Relaxed structures: ScSn2

The amount of Hf in ScSn2 was varied, by putting it in place of one Sc atom in cells of 24 and 12 atoms. In each cell the atoms and the lattice relaxed.

Hf substituting for Sc in ScSn2 (I41/amd), 12.5% Hf, relaxed in PBE (Quantum ESPRESSO):
24
Lattice="-4.2525 4.2665 0 -4.2527 -4.2668 0 2.1264 2.1334 15.7003" pbc="T T T"
Sn -2.13 -2.131 0.014
Sn -8.493 -0.004 0.012
Sn -4.265 0.003 0.012
Sn -2.122 2.131 0.014
Hf -6.379 0 2.364
Sc -2.126 0 2.406
Sn -4.253 -2.133 2.88
Sn -4.253 2.133 2.876
Sn -4.23 0 4.98
Sn -0.022 0 4.98
Sc -6.38 2.098 5.441
Sc -2.125 2.168 5.441
Sn -2.126 0 7.836
Sn -4.253 2.133 7.847
Sn 0 2.133 7.85
Sn -2.126 4.267 7.848
Sc -4.258 0.003 10.246
Sc -4.247 4.264 10.246
Sn -2.127 -2.133 10.729
Sn -2.126 2.133 10.729
Sn -4.253 2.133 12.809
Sn 0 2.133 12.807
Sc -2.126 0 13.315
Sc -2.126 4.267 13.323

Hf substituting for Sc in ScSn2 (I41/amd), 25% Hf, relaxed in PBE (Quantum ESPRESSO):
12
Lattice="0 -4.2509 0 -4.2476 0 0 2.1238 -2.1255 -15.71" pbc="T T T"
Sn 0 -4.251 -15.684
Sn -2.124 -2.125 -15.7
Hf 0 -2.125 -13.351
Sn -2.124 -4.251 -12.839
Sn -2.124 -2.125 -10.713
Sc 0 -4.251 -10.276
Sn 0 -2.125 -7.874
Sn -2.124 -4.251 -7.838
Sc -2.124 -2.125 -5.462
Sn 0 -4.251 -4.969
Sn -2.124 -4.251 -2.899
Sc 0 -2.125 -2.365
